Computed properties of MnPt3Ga2 (P-3m1)

This crystal was built from MnNi3Ga2 (P-3m1) by replacing Ni by Pt.

Method
Our DFT code relaxed the cell in r2SCAN, with our DFT code's soft PAW datasets, plane waves to 500 eV, Gaussian smearing of 0.1 eV. A copy was also relaxed with the hybrid HSE06 (our DFT code) and PBEsol (our DFT code).

Computing times, on virtual CPUs of a shared AMD EPYC server
Method | k-points | One run
r2SCAN (our DFT code) | 10×10×7 | 75 s on 1 CPU
PBEsol (our DFT code) | 10×10×7 | 48 s on 1 CPU
r2SCAN+SOC (VASP) | 10×10×7 | not given
r2SCAN+rVV10 (our DFT code) | 10×10×7 | 59 s on 1 CPU
OFR2 (VASP) | 10×10×7 | not given
HSE12 (our DFT code) | 8×8×6 | 63 s on 8 CPUs
HSE06 (our DFT code) | 8×8×6 | 56 s on 8 CPUs
PBEsol+DMFT (w2dynamics) | 12×12×8 | not given
One run is the wall time to compute the 6-atom cell from scratch, at fixed geometry with those k-points, plus any analysis of its bands, orbitals and charges, which differs between methods. DMFT's k-points and times are for primitive cells, which can have fewer atoms, and one run covers its bands and all the iterations of its loop.

r2SCAN tends to overstate a metal's moments. The formation energy's elemental references include antiferromagnetic fcc Mn. HSE06 tends to make a metal's bands too wide and its moments too large, so a GGA is often nearer to measurement. The density of states is a broadened average over interpolated bands, and can be 20% or more from the value at the Fermi level itself. Bulk MnPt3Ga2 was computed with parallel spins. At its relaxed geometry under PBEsol, the lower of two antiparallel starts ends about 35 meV per magnetic atom lower, so the moment, gap and stability given are not the ground state's.

Structure
The crystal is trigonal (P-3m1). Its primitive cell in fractional coordinates:
a, b, c = 4.345, 4.345, 5.497 Å; α, β, γ = 90°, 90°, 120°
Mn 0 0 0
Pt 0 0 0.5
Pt 0.3333 0.6667 0.2416
Pt 0.6667 0.3333 0.7584
Ga 0.3333 0.6667 0.7322
Ga 0.6667 0.3333 0.2678

Properties
Property | Method and value
Formation energy (eV/atom) | r2SCAN gives −0.651, HSE06 gives −0.784, PBEsol gives −0.503
Spin moment per atom (μB) | r2SCAN gives 0.71, HSE06 gives 0.74, PBEsol gives 0.64
Volume per atom (Å³) | r2SCAN gives 14.98, HSE06 gives 15.13, PBEsol gives 14.60
Bulk modulus (GPa) | PBEsol gives 189
Density of states at E_F (states/eV per atom) | r2SCAN gives 0.35, HSE06 gives 0.29, PBEsol gives 0.45

It has no band gap in r2SCAN. It has none in HSE12 or HSE06 either. Dynamical mean-field theory (PBEsol+DMFT in w2dynamics; U = 6 eV and J = 0.76 eV on Mn d) describes the paramagnet at 600 K. Such results depend on U and J. The paramagnet is a bad metal, in which d electrons of Mn scatter too strongly to form quasiparticles, so it has no mass enhancement. It has unscreened d moments of up to 3.8 μB.

Stability
At 0 K, r2SCAN finds no imaginary vibration at the zone centre, though the machine-learned potential SevenNet-0 finds it unstable against strain.